Relaxed structures: VCl3

In VCl3, every V atom was replaced by Ti, Cr or Mn. Each began in the structure of VCl3, and the atoms and the lattice relaxed within its symmetry.

VCl3 (R-3), spin-polarized, relaxed in r2SCAN+rVV10 (VASP):
{"group": "R-3", "cell": {"a": 5.99, "c": 17.164}, "sites": [["Cl", "18f", 0.0004, 0.6541, 0.9215], ["V", "6c", 0, 0, 0.3333]]}

VCl3 (R-3), spin-polarized, relaxed in LDA (SIESTA):
{"group": "R-3", "cell": {"a": 5.781, "c": 16.589}, "sites": [["Cl", "18f", 0.0002, 0.6593, 0.9187], ["V", "6c", 0, 0, 0.3333]]}

TiCl3 (R-3), spin-polarized, relaxed in r2SCAN+rVV10 (VASP):
{"group": "R-3", "cell": {"a": 5.971, "c": 17.426}, "sites": [["Cl", "18f", 0.0003, 0.6595, 0.92], ["Ti", "6c", 0, 0, 0.3334]]}

TiCl3 (R-3), spin-polarized, relaxed in LDA (SIESTA):
{"group": "R-3", "cell": {"a": 5.798, "c": 16.858}, "sites": [["Cl", "18f", 0.0002, 0.6648, 0.9174], ["Ti", "6c", 0, 0, 0.3334]]}

MnCl3 (R-3), spin-polarized, unstable to distortion according to a learned potential, relaxed in r2SCAN+rVV10 (VASP):
{"group": "R-3", "cell": {"a": 6.069, "c": 17.014}, "sites": [["Cl", "18f", 0.0012, 0.358, 0.9205], ["Mn", "6c", 0, 0, 0.3337]]}

MnCl3 (R-3), spin-polarized, unstable to distortion according to a learned potential, relaxed in LDA (SIESTA):
{"group": "R-3", "cell": {"a": 5.871, "c": 16.205}, "sites": [["Cl", "18f", 0.0014, 0.6526, 0.9176], ["Mn", "6c", 0, 0, 0.3338]]}

TiCl3 (R-3), held on the lattice of VCl3, spin-polarized, relaxed in r2SCAN+rVV10 (VASP):
{"group": "R-3", "cell": {"a": 5.99, "c": 17.166}, "sites": [["Cl", "18f", 0.0005, 0.3422, 0.919], ["Ti", "6c", 0, 0, 0.3334]]}

TiCl3 (R-3), held on the lattice of VCl3, spin-polarized, relaxed in rev-vdW-DF2 (VASP):
{"group": "R-3", "cell": {"a": 5.935, "c": 17.178}, "sites": [["Cl", "18f", 0.0004, 0.6609, 0.9185], ["Ti", "6c", 0, 0, 0.3334]]}

TiCl3 (R-3), held on the lattice of VCl3, spin-polarized, relaxed in LDA (SIESTA):
{"group": "R-3", "cell": {"a": 5.781, "c": 16.592}, "sites": [["Cl", "18f", 0.0002, 0.334, 0.9163], ["Ti", "6c", 0, 0, 0.3333]]}
